Orthorhombic AuAlSSe from first principles

The starting structure is that of GeSe (Pnma), with Ge replaced by equal parts of Au and Al and half of the Se replaced by S in one ordered arrangement.

Structure relaxed by PBEsol in the program VASP. Relaxed separately: the machine-learned potential MACE-MPA-0.

Computing times, on virtual CPUs of a shared server
Method | k-points | One run
PBEsol (VASP) | 10×4×10 | 4.4 min on 1 CPU
r2SCAN (VASP) | 10×4×10 | 3.5 min on 6 CPUs
MACE-MPA-0 | n/a | under 1 s on 1 CPU
One run is the wall time to compute the 8-atom cell from scratch, at fixed geometry with those k-points, plus any analysis of its bands, orbitals and charges, which differs between methods.

A machine-learned potential finds that this structure, once disturbed, distorts and gains at least 81 meV per atom. The density of states is a broadened average over interpolated bands, and can be 20% or more from the value at the Fermi level itself. The formation energy's elemental references include the S8 molecule.

The crystal is orthorhombic (Pmn21). Its primitive cell in extended XYZ format, in Å:
8
Lattice="3.7074 0 0 0 10.5972 0 0 0 3.8897" pbc="T T T"
Al 0 6.632 3.276
Al 1.854 3.966 1.331
S 1.854 6.281 0.81
S 0 4.316 2.755
Se 0 9.033 2.815
Se 1.854 1.564 0.87
Au 1.854 9.125 0.879
Au 0 1.472 2.824

At 0 K, MACE-MPA-0 finds almost no stiffness against one strain.

Formation energy (eV/atom): PBEsol gives −0.407, MACE-MPA-0 gives −0.402
Volume per atom (Å³): PBEsol gives 19.10, MACE-MPA-0 gives 21.30
Density of states at E_F (states/eV per atom): PBEsol gives 0.19

It has no band gap in PBEsol.